Relaxed structures: MgLa3AlS7

In MgLa3AlS7, one S atom in 14 (site 3 of 3) was replaced by As, Br or Sb. All runs used one cell of 24 atoms, in which the atoms and the lattice relaxed.

MgLa3AlS7 (P63), relaxed in r2SCAN:
{"group": "P6_3", "cell": {"a": 10.252, "c": 6.115}, "sites": [["Al", "2b", "1/3", "2/3", 0.5929], ["La", "6c", 0.1395, 0.7635, 0.0129], ["Mg", "2a", 0, 0, 0.2223], ["S", "2b", "1/3", "2/3", 0.2296], ["S", "6c", 0.0885, 0.8545, 0.4659], ["S", "6c", 0.1031, 0.5198, 0.7388]]}

MgLa3AlS7 (P63), relaxed in PBEsol:
{"group": "P6_3", "cell": {"a": 10.138, "c": 5.986}, "sites": [["Al", "2b", "1/3", "2/3", 0.4107], ["La", "6c", 0.139, 0.3749, 0.9922], ["Mg", "2a", 0, 0, 0.27], ["S", "2b", "1/3", "2/3", 0.7812], ["S", "6c", 0.0889, 0.2378, 0.5242], ["S", "6c", 0.0997, 0.582, 0.2638]]}

MgLa3AlS7 (P63), relaxed in r2SCAN+D3(BJ):
{"group": "P6_3", "cell": {"a": 10.201, "c": 6.055}, "sites": [["Al", "2b", "1/3", "2/3", 0.5911], ["La", "6c", 0.1398, 0.7641, 0.0109], ["Mg", "2a", 0, 0, 0.2265], ["S", "2b", "1/3", "2/3", 0.226], ["S", "6c", 0.0887, 0.8535, 0.4711], ["S", "6c", 0.1018, 0.5197, 0.736]]}

MgLa3AlS7 (P63), relaxed in HSE12:
{"group": "P6_3", "cell": {"a": 10.226, "c": 6.092}, "sites": [["Al", "2b", "1/3", "2/3", 0.0927], ["La", "6c", 0.1386, 0.7629, 0.5128], ["Mg", "2a", 0, 0, 0.2224], ["S", "2b", "1/3", "2/3", 0.7288], ["S", "6c", 0.088, 0.8539, 0.9656], ["S", "6c", 0.1036, 0.519, 0.2395]]}

MgLa3AlS7 (P63), relaxed in HSE06:
{"group": "P6_3", "cell": {"a": 10.227, "c": 6.101}, "sites": [["Al", "2b", "1/3", "2/3", 0.4069], ["La", "6c", 0.139, 0.3758, 0.9869], ["Mg", "2a", 0, 0, 0.2785], ["S", "2b", "1/3", "2/3", 0.771], ["S", "6c", 0.0883, 0.2342, 0.5353], ["S", "6c", 0.1033, 0.5843, 0.2598]]}

As substituting for S (site 3 of 3) in MgLa3AlS7 (P63), 1 in 14, spin-polarized, relaxed in r2SCAN:
24
Lattice="-0.0096 0.0191 6.118 10.2884 -0.0775 -0.0161 -5.211 8.9117 0.036" pbc="T T T"
S 8.38 0.765 0.197
S 1.708 1.237 0.228
S 5.343 6.767 0.243
S 5.062 2.917 1.636
S 1.667 4.65 1.626
S 0.251 7.968 1.594
Mg -0.001 0.007 1.712
As -2.135 4.863 1.732
Al -0.015 5.907 2.471
La 7.17 1.35 2.897
La 2.666 2.04 2.988
La 5.428 5.523 2.985
S -0.241 2.09 3.287
S 3.373 7.647 3.3
S -3.281 8.088 3.323
S 4.864 0.899 4.627
S 7.05 3.766 4.672
S 3.439 4.214 4.695
S -0.071 5.945 4.716
Mg -5.211 8.922 4.802
Al 5.114 2.948 5.533
La -0.366 3.328 6.021
La 2.397 6.84 6.026
La -2.073 7.647 6.059

As substituting for S (site 3 of 3) in MgLa3AlS7 (P63), 1 in 14, spin-polarized, relaxed in PBEsol:
24
Lattice="-0.0131 0.0104 5.9862 10.1481 -0.1237 -0.0215 -5.1809 8.7848 0.0258" pbc="T T T"
S 8.225 0.758 0.133
S 1.74 1.191 0.179
S 5.185 6.597 0.18
Mg -0.002 0.015 1.637
S 4.99 2.856 1.644
S 1.674 4.552 1.61
S 0.159 7.835 1.57
As -2.241 4.646 1.678
Al -0.096 5.739 2.397
La 7.114 1.361 2.843
La 2.655 1.941 2.948
La 5.254 5.432 2.917
S -0.207 2.091 3.184
S 3.236 7.512 3.158
S -3.238 7.909 3.189
S 4.854 0.847 4.538
S 7.04 3.858 4.629
S 3.339 4.129 4.614
S -0.114 5.815 4.644
Mg -5.179 8.788 4.655
Al 5.074 2.911 5.411
La -0.318 3.254 5.92
La 2.285 6.749 5.906
La -2.136 7.403 5.944

As substituting for S (site 3 of 3) in MgLa3AlS7 (P63), 1 in 14, spin-polarized, relaxed in r2SCAN+D3(BJ):
24
Lattice="-0.0112 0.0176 6.0534 10.2388 -0.0841 -0.0186 -5.192 8.8652 0.0349" pbc="T T T"
S 8.328 0.762 0.159
S 1.71 1.233 0.195
S 5.31 6.715 0.206
S 5.035 2.898 1.639
S 1.67 4.622 1.626
S 0.24 7.937 1.595
Mg -0.002 0.008 1.668
As -2.139 4.825 1.722
Al -0.019 5.871 2.449
La 7.14 1.344 2.877
La 2.654 2.015 2.97
La 5.383 5.492 2.961
S -0.24 2.086 3.224
S 3.341 7.595 3.229
S -3.259 8.034 3.254
S 4.847 0.876 4.595
S 7.022 3.761 4.64
S 3.405 4.188 4.663
S -0.081 5.911 4.683
Mg -5.192 8.874 4.726
Al 5.088 2.928 5.482
La -0.357 3.308 5.968
La 2.376 6.808 5.969
La -2.077 7.59 6.014

As substituting for S (site 3 of 3) in MgLa3AlS7 (P63), 1 in 14, spin-polarized, relaxed in HSE12:
24
Lattice="-0.0095 0.0198 6.0919 10.265 -0.0832 -0.0159 -5.2042 8.8952 0.0369" pbc="T T T"
S 8.356 0.749 0.193
S 1.701 1.242 0.224
S 5.339 6.75 0.241
S 5.049 2.913 1.637
S 1.648 4.63 1.619
S 0.258 7.944 1.586
Mg -0.001 0.007 1.7
As -2.138 4.853 1.73
Al -0.02 5.892 2.466
La 7.148 1.335 2.884
La 2.652 2.045 2.978
La 5.42 5.512 2.981
S -0.249 2.085 3.271
S 3.363 7.622 3.284
S -3.272 8.081 3.306
S 4.84 0.903 4.605
S 7.035 3.743 4.644
S 3.439 4.21 4.676
S -0.074 5.933 4.707
Mg -5.205 8.906 4.778
Al 5.105 2.942 5.513
La -0.377 3.316 5.993
La 2.395 6.815 6.005
La -2.067 7.65 6.032

As substituting for S (site 3 of 3) in MgLa3AlS7 (P63), 1 in 14, spin-polarized, relaxed in HSE06:
24
Lattice="-0.0087 0.0207 6.0976 10.2666 -0.0843 -0.0146 -5.2059 8.8956 0.0374" pbc="T T T"
S 8.357 0.752 0.198
S 1.705 1.24 0.227
S 5.336 6.747 0.246
S 5.05 2.913 1.639
S 1.651 4.63 1.618
S 0.255 7.945 1.585
Mg 0 0.008 1.705
As -2.144 4.845 1.731
Al -0.023 5.889 2.466
La 7.153 1.341 2.886
La 2.655 2.042 2.981
La 5.416 5.513 2.984
S -0.245 2.088 3.277
S 3.36 7.625 3.292
S -3.272 8.079 3.313
S 4.844 0.9 4.607
S 7.039 3.749 4.648
S 3.436 4.211 4.678
S -0.074 5.933 4.712
Mg -5.205 8.907 4.786
Al 5.105 2.943 5.516
La -0.372 3.317 6.001
La 2.393 6.819 6.011
La -2.069 7.645 6.038

Br substituting for S (site 3 of 3) in MgLa3AlS7 (P63), 1 in 14, spin-polarized, relaxed in r2SCAN:
24
Lattice="-0.0326 -0.0057 6.0123 10.3605 -0.0487 -0.0544 -5.2223 9.0317 0.019" pbc="T T T"
S 8.381 0.699 0.032
S 1.633 1.336 0.078
S 5.497 6.88 0.072
Mg 5.117 8.966 1.54
S 1.56 4.643 1.585
S 0.309 8.058 1.583
S 5.169 3.005 1.687
Br -1.986 5.243 1.673
Al 0.188 6.078 2.556
La 7.149 1.179 2.948
La 2.605 2.128 2.943
La 5.544 5.626 3.047
S -0.367 2.074 3.085
S 3.433 7.64 3.077
S -3.284 8.243 3.11
Mg 5.096 8.956 4.544
S 4.789 0.946 4.593
S 7.087 3.695 4.596
S 3.507 4.296 4.638
S -0.084 6.006 4.72
Al 5.141 2.985 5.489
La -0.521 3.265 5.849
La -2.087 7.93 5.918
La 2.508 6.829 5.96

Br substituting for S (site 3 of 3) in MgLa3AlS7 (P63), 1 in 14, spin-polarized, relaxed in PBEsol:
24
Lattice="-0.0332 -0.0009 5.9068 10.2245 -0.0516 -0.0552 -5.1568 8.9212 0.0266" pbc="T T T"
S 8.241 0.703 -0.001
S 1.643 1.335 0.045
S 5.421 6.76 0.051
Mg 5.044 8.854 1.495
S 1.572 4.567 1.563
S 0.302 7.999 1.559
S 5.098 2.966 1.706
Br -1.975 5.172 1.659
Al 0.202 6.013 2.532
La 7.066 1.17 2.912
La 2.57 2.086 2.909
S -0.362 2.086 2.996
La 5.459 5.561 2.998
S 3.352 7.53 2.999
S -3.216 8.126 3.031
Mg 5.026 8.848 4.446
S 4.726 0.902 4.519
S 7.019 3.669 4.522
S 3.423 4.258 4.562
S -0.096 5.932 4.694
Al 5.068 2.95 5.401
La -0.509 3.227 5.777
La -2.079 7.816 5.84
La 2.467 6.762 5.867

Br substituting for S (site 3 of 3) in MgLa3AlS7 (P63), 1 in 14, spin-polarized, relaxed in r2SCAN+D3(BJ):
24
Lattice="-0.0319 -0.003 5.9659 10.3019 -0.0495 -0.0531 -5.1937 8.9832 0.0225" pbc="T T T"
S 8.326 0.701 0.019
S 1.635 1.331 0.063
S 5.463 6.833 0.064
Mg 5.087 8.918 1.521
S 1.566 4.617 1.585
S 0.3 8.028 1.582
S 5.139 2.987 1.686
Br -1.979 5.208 1.675
Al 0.189 6.048 2.545
La 7.114 1.18 2.927
La 2.594 2.11 2.927
S -0.362 2.075 3.045
La 5.505 5.597 3.021
S 3.404 7.598 3.041
S -3.257 8.193 3.073
Mg 5.068 8.91 4.501
S 4.769 0.931 4.568
S 7.055 3.689 4.571
S 3.472 4.275 4.612
S -0.088 5.973 4.701
Al 5.111 2.971 5.449
La -0.514 3.252 5.82
La 2.489 6.802 5.92
La -2.081 7.876 5.881

Sb substituting for S (site 3 of 3) in MgLa3AlS7 (P63), 1 in 14, spin-polarized, relaxed in r2SCAN:
24
Lattice="-0.0275 0.0143 6.1992 10.3086 -0.1176 -0.0457 -5.2565 8.9244 0.0443" pbc="T T T"
S 8.451 0.792 0.206
S 1.749 1.168 0.285
S 5.261 6.749 0.264
S 5.009 2.869 1.612
S 1.751 4.692 1.638
S 0.207 7.993 1.577
Sb -2.226 4.762 1.746
Mg 5.04 8.808 1.764
Al 0.069 5.94 2.486
La 7.195 1.411 2.875
La 2.693 1.941 3.008
La 5.224 5.48 2.995
S -0.189 2.073 3.385
S 3.297 7.685 3.365
S -3.387 8.034 3.422
S 4.888 0.861 4.653
S 6.957 3.794 4.723
S -0.075 5.946 4.732
S 3.326 4.134 4.76
Mg 5.037 8.804 4.865
Al 5.053 2.911 5.581
La -0.204 3.316 6.036
La 2.335 6.909 6.074
La -2.13 7.594 6.068

Sb substituting for S (site 3 of 3) in MgLa3AlS7 (P63), 1 in 14, spin-polarized, relaxed in PBEsol:
24
Lattice="-0.0409 0.0023 6.0555 10.1507 -0.1572 -0.0674 -5.2115 8.8223 0.0378" pbc="T T T"
S 8.272 0.771 0.115
S 1.763 1.149 0.221
S 5.131 6.604 0.174
S 0.137 7.89 1.547
S 4.933 2.814 1.621
S 1.749 4.602 1.613
Mg -0.015 0.008 1.677
Sb -2.312 4.613 1.689
Al -0.001 5.805 2.412
La 7.094 1.354 2.826
La 5.071 5.408 2.917
La 2.65 1.874 2.963
S -0.193 2.081 3.248
S 3.164 7.552 3.198
S -3.336 7.897 3.271
S 4.842 0.817 4.56
S 6.951 3.852 4.651
S 3.238 4.073 4.666
S -0.137 5.829 4.662
Mg -5.233 8.817 4.747
Al 5.01 2.885 5.45
La -0.215 3.249 5.923
La 2.231 6.81 5.938
La -2.189 7.412 5.949

Sb substituting for S (site 3 of 3) in MgLa3AlS7 (P63), 1 in 14, spin-polarized, relaxed in r2SCAN+D3(BJ):
24
Lattice="-0.0312 0.0101 6.1389 10.2468 -0.1194 -0.0518 -5.2271 8.8767 0.0412" pbc="T T T"
S 8.389 0.797 0.168
S 5.224 6.699 0.223
S 1.75 1.163 0.255
S 4.979 2.85 1.612
S 1.758 4.668 1.634
S 0.192 7.965 1.574
Sb -2.225 4.726 1.732
Mg 5.007 8.758 1.714
Al 0.066 5.906 2.461
La 7.157 1.403 2.86
La 2.68 1.911 2.988
La 5.174 5.448 2.968
S -0.186 2.069 3.323
S 3.261 7.638 3.295
S -3.36 7.975 3.355
S 4.869 0.839 4.622
S 6.923 3.79 4.693
S 3.287 4.105 4.727
S -0.086 5.91 4.696
Mg -5.244 8.872 4.838
Al 5.022 2.892 5.532
La -0.196 3.297 5.982
La 2.308 6.88 6.016
La -2.136 7.531 6.023
